Computed properties of Cd3Be2SSe4 (R3m)

Cd3Be2SSe4 was modelled from Cd3Zn2SSe4 (R3m; itself made from CdSe by substitution) by replacing Zn by Be.

Method
The geometry is from r2SCAN (VASP, 450 eV cutoff) under symmetry constraints. Single-point runs followed with the hybrid HSE06 (VASP). Values from PBEsol (VASP) and the machine-learned potential MACE-MPA-0 follow a separate relaxation.

Computing times, on virtual CPUs of a shared Intel Xeon server
Method | k-points | One run
r2SCAN (VASP) | 8×8×8 | 3.4 min on 6 CPUs
PBEsol (VASP) | 8×8×8 | 5.3 min on 1 CPU
TASK (VASP) | 8×8×8 | 9.7 min on 2 CPUs
HSE06 (VASP) | 5×5×5 | 29 min on 16 CPUs
MACE-MPA-0 | n/a | under 1 s on 1 CPU
One run is the wall time to compute the 10-atom cell from scratch, at fixed geometry with those k-points, plus any analysis of its bands, orbitals and charges, which differs between methods.

The formation energy's elemental references include the S8 molecule.

Properties
Property | r2SCAN | HSE06 | PBEsol | MACE-MPA-0
Band gap (eV) | 1.40 | 1.89 | 0.88 | n/a
Formation energy (eV/atom) | −0.729 | n/a | −0.567 | −0.599
Volume per atom (Å³) | 23.36 | n/a | 22.84 | 23.84
Bulk modulus (GPa) | n/a | n/a | n/a | 56
Harmonic-mean electron mass (m_e) | 0.171 | n/a | 0.127 | n/a
Harmonic-mean hole mass (m_e) | 0.43 | n/a | 0.33 | n/a

In r2SCAN the gap is direct; the valence edge is mainly Se p; the conduction edge is mainly Cd s and Se s.

Stability
At 0 K, MACE-MPA-0 finds no imaginary vibration in a supercell of 40 atoms.

Structure
The crystal is trigonal (R3m). Its primitive cell in fractional coordinates:
a, b, c = 4.001, 4.001, 17.01 Å; α, β, γ = 90°, 96.75°, 120°
S 0.9059 0.4529 0.3588
Be 0.1902 0.5951 0.7853
Be 0.4097 0.2048 0.6145
Se 0.277 0.6385 0.9156
Se 0.4973 0.2486 0.7459
Se 0.7169 0.8585 0.5754
Se 0.0931 0.0466 0.1397
Cd 0.9902 0.9951 0.9853
Cd 0.6128 0.8064 0.4192
Cd 0.8069 0.4034 0.2103

Be has 4 Se at 2.20 to 2.40 Å.